Relaxed structures: ScPb2TaO6

In ScPb2TaO6, every Pb atom was replaced by Ge, Sn or Ba. Each began in the structure of ScPb2TaO6, and the atoms and the lattice relaxed within its symmetry.

ScPb2TaO6 (Amm2), relaxed in LDA (Quantum ESPRESSO):
{"group": "Amm2", "cell": {"a": 8.028, "b": 5.705, "c": 5.766}, "sites": [["O", "4c", 0.2604, 0, 0.5552], ["O", "4d", 0, 0.2318, 0.7947], ["O", "4e", 0.5, 0.2472, 0.7851], ["Pb", "4c", 0.2226, 0, 0.9659], ["Sc", "2a", 0, 0, 0.513], ["Ta", "2b", 0.5, 0, 0.499]]}

ScPb2TaO6 (Amm2), relaxed in MS1 (VASP):
{"group": "Amm2", "cell": {"a": 8.11, "b": 5.846, "c": 5.958}, "sites": [["O", "4c", 0.2635, 0, 0.5594], ["O", "4d", 0, 0.2313, 0.7975], ["O", "4e", 0.5, 0.2466, 0.2898], ["Pb", "4c", 0.2238, 0, 0.9571], ["Sc", "2a", 0, 0, 0.5165], ["Ta", "2b", 0.5, 0, 0.4897]]}

ScPb2TaO6 (Amm2), relaxed in AM05 (SIESTA):
{"group": "Amm2", "cell": {"a": 8.119, "b": 5.759, "c": 5.828}, "sites": [["O", "4c", 0.262, 0, 0.5513], ["O", "4d", 0, 0.2369, 0.7889], ["O", "4e", 0.5, 0.2493, 0.7852], ["Pb", "4c", 0.2234, 0, 0.9756], ["Sc", "2a", 0, 0, 0.5147], ["Ta", "2b", 0.5, 0, 0.4972]]}

ScGe2TaO6 (Amm2), relaxed in LDA (Quantum ESPRESSO):
{"group": "Amm2", "cell": {"a": 7.829, "b": 5.733, "c": 5.706}, "sites": [["Ge", "4c", 0.202, 0, 0.9123], ["O", "4c", 0.2532, 0, 0.5852], ["O", "4d", 0, 0.2092, 0.8097], ["O", "4e", 0.5, 0.2494, 0.7996], ["Sc", "2a", 0, 0, 0.4926], ["Ta", "2b", 0.5, 0, 0.5078]]}

ScGe2TaO6 (Amm2), relaxed in MS1 (VASP):
{"group": "Amm2", "cell": {"a": 7.949, "b": 5.833, "c": 5.91}, "sites": [["Ge", "4c", 0.2003, 0, 0.9012], ["O", "4c", 0.2548, 0, 0.5892], ["O", "4d", 0, 0.2097, 0.8062], ["O", "4e", 0.5, 0.244, 0.3104], ["Sc", "2a", 0, 0, 0.4931], ["Ta", "2b", 0.5, 0, 0.5069]]}

ScSn2TaO6 (Amm2), relaxed in LDA (Quantum ESPRESSO):
{"group": "Amm2", "cell": {"a": 7.937, "b": 5.749, "c": 5.776}, "sites": [["O", "4c", 0.2588, 0, 0.5687], ["O", "4d", 0, 0.2196, 0.8058], ["O", "4e", 0.5, 0.2468, 0.7908], ["Sc", "2a", 0, 0, 0.5043], ["Sn", "4c", 0.2186, 0, 0.9415], ["Ta", "2b", 0.5, 0, 0.4961]]}

ScSn2TaO6 (Amm2), relaxed in MS1 (VASP):
{"group": "Amm2", "cell": {"a": 8.007, "b": 5.885, "c": 5.997}, "sites": [["O", "4c", 0.261, 0, 0.5732], ["O", "4d", 0, 0.219, 0.8062], ["O", "4e", 0.5, 0.2463, 0.2986], ["Sc", "2a", 0, 0, 0.5054], ["Sn", "4c", 0.2182, 0, 0.931], ["Ta", "2b", 0.5, 0, 0.4906]]}

ScBa2TaO6 (Amm2), relaxed in MS1 (VASP):
{"group": "Amm2", "cell": {"a": 8.294, "b": 5.871, "c": 5.891}, "sites": [["Ba", "4c", 0.2287, 0, 0.0142], ["O", "4c", 0.267, 0, 0.5334], ["O", "4d", 0, 0.2488, 0.2736], ["O", "4e", 0.5, 0.2437, 0.2768], ["Sc", "2a", 0, 0, 0.5244], ["Ta", "2b", 0.5, 0, 0.4936]]}

ScBa2TaO6 (Amm2), relaxed in AM05 (SIESTA):
{"group": "Amm2", "cell": {"a": 8.288, "b": 5.796, "c": 5.802}, "sites": [["Ba", "4c", 0.2295, 0, 0.0179], ["O", "4c", 0.2657, 0, 0.5281], ["O", "4d", 0, 0.2494, 0.2717], ["O", "4e", 0.5, 0.2482, 0.2754], ["Sc", "2a", 0, 0, 0.5216], ["Ta", "2b", 0.5, 0, 0.506]]}

ScBa2TaO6 (Amm2), held on the lattice of ScPb2TaO6, relaxed in r2SCAN (VASP):
{"group": "Amm2", "cell": {"a": 8.121, "b": 5.808, "c": 5.888}, "sites": [["Ba", "4c", 0.2292, 0, 0.0154], ["O", "4c", 0.264, 0, 0.5333], ["O", "4d", 0, 0.2488, 0.272], ["O", "4e", 0.5, 0.2462, 0.2757], ["Sc", "2a", 0, 0, 0.5216], ["Ta", "2b", 0.5, 0, 0.4994]]}

ScBa2TaO6 (Amm2), held on the lattice of ScPb2TaO6, relaxed in MS1 (VASP):
{"group": "Amm2", "cell": {"a": 8.109, "b": 5.846, "c": 5.959}, "sites": [["Ba", "4c", 0.229, 0, 0.0123], ["O", "4c", 0.2651, 0, 0.5373], ["O", "4d", 0, 0.2482, 0.2737], ["O", "4e", 0.5, 0.2432, 0.2764], ["Sc", "2a", 0, 0, 0.5245], ["Ta", "2b", 0.5, 0, 0.49]]}
